Crystal record: In2BiSbS6 (Pmn21)

In2BiSbS6 was built from InSbS3 (Pnma) by replacing 50% of the Sb by Bi in an ordered pattern.

Structure relaxed by r2SCAN in our DFT code. Also run on that structure: the hybrid HSE06 (VASP). Relaxed separately: PBEsol (our DFT code).

Computing times, on virtual CPUs of a shared AMD EPYC server
Method | k-points | One run
r2SCAN (our DFT code) | 3×6×2 | 90 s on 2 CPUs
PBEsol (our DFT code) | 3×6×2 | 80 s on 1 CPU
r2SCAN+D3(BJ)-ATM (our DFT code) | 3×6×2 | 79 s on 1 CPU
DSH (VASP) | 1×3×1 | not given
HSE06 (VASP) | 1×3×1 | not given
One run is the wall time to compute the 20-atom cell from scratch, at fixed geometry with those k-points, plus any analysis of its bands, orbitals and charges, which differs between methods. One run of DSH (VASP) leaves out the run for its permittivity.

Spin-orbit coupling is left out of the properties listed below, though the crystal holds Bi and Sb. The formation energy's elemental references include the S8 molecule.

data_In2BiSbS6
_symmetry_space_group_name_H-M 'Pmn21'
_symmetry_Int_Tables_number 31
_cell_length_a 3.892
_cell_length_b 9.383
_cell_length_c 13.478
_cell_angle_alpha 90
_cell_angle_beta 90
_cell_angle_gamma 90
loop_
_atom_site_label
_atom_site_fract_x
_atom_site_fract_y
_atom_site_fract_z
S1 0 0.7465 0.1194
S2 0 0.2566 0.3902
S3 0 0.9155 0.5197
S4 0 0.4061 0.9819
S5 0 0.0475 0.7941
S6 0 0.5705 0.7008
In1 0 0.8974 0.9578
In2 0 0.4029 0.548
Bi1 0 0.7781 0.3478
Sb1 0 0.2686 0.1404

Property | Method and value
Band gap (eV) | r2SCAN gives 1.77, HSE06 gives 2.22, PBEsol gives 1.30
Formation energy (eV/atom) | r2SCAN gives −0.593, PBEsol gives −0.483
Volume per atom (Å³) | r2SCAN gives 24.61, PBEsol gives 23.43
Bulk modulus (GPa) | PBEsol gives 36

In r2SCAN the gap is indirect; the valence edge is mainly S p; the conduction edge is mainly Bi p, Sb p and S p. The machine-learned potential MACE-MPA-0 disagrees on the bulk modulus, giving 17 GPa.

At 0 K, r2SCAN finds a vibration that is very soft or unstable.